Computed properties of Sc2Ga2SbN5 (I-4m2)

Sc2Ga2SbN5 was built from In2Ga2AlN5 (I-4m2; itself made from GaN by substitution) by replacing In by Sc, then replacing Al by Sb.

PBEsol: plane-wave DFT, gave the structure
HSEsol: hybrid DFT, at the PBEsol geometry
SevenNet-l3i5: machine-learned potential, relaxed for itself
r2SCAN: meta-GGA DFT, at the PBEsol geometry

Computing times, on virtual CPUs of a shared Intel Xeon (Granite Rapids) server
Method | k-points | One run
PBEsol | 11×11×11 | 4.3 min on 1 CPU
r2SCAN | 11×11×11 | 3.8 min on 4 CPUs
HSEsol | 6×6×6 | 3.5 min on 4 CPUs
SevenNet-l3i5 | n/a | under 1 s on 1 CPU
One run is the wall time to compute the 10-atom cell from scratch, at fixed geometry with those k-points, plus any analysis of its bands, orbitals and charges, which differs between methods.

A machine-learned potential finds that this structure, once disturbed, distorts and gains at least 60 meV per atom. The HSEsol k-mesh misses a band edge, which was reached by a step of 0.10 eV along the PBEsol bands.

data_Sc2Ga2SbN5
_symmetry_space_group_name_H-M 'I-4m2'
_symmetry_Int_Tables_number 119
_cell_length_a 3.343
_cell_length_b 3.343
_cell_length_c 24.684
_cell_angle_alpha 90
_cell_angle_beta 90
_cell_angle_gamma 90
loop_
_atom_site_label
_atom_site_fract_x
_atom_site_fract_y
_atom_site_fract_z
N1 0 0.5 0.1635
N2 0.5 0 0.25
N3 0.5 0 0.0629
Sb1 0 0 0
Ga1 0 0 0.2068
Sc1 0 0 0.3862

Sc has 4 N at 2.07 to 2.09 Å; Ga has 4 N at 1.98 Å; Sb has 4 N at 2.28 Å.

Property | Method and value
Band gap (eV) | PBEsol gives 0.27, HSEsol gives 0.68, r2SCAN gives 0.38
Formation energy (eV/atom) | PBEsol gives −0.642, SevenNet-l3i5 gives −0.681
Volume per atom (Å³) | PBEsol gives 13.80, SevenNet-l3i5 gives 14.07
Harmonic-mean electron mass (m_e) | r2SCAN gives 2.056

At 0 K, SevenNet-l3i5 finds it unstable against strain.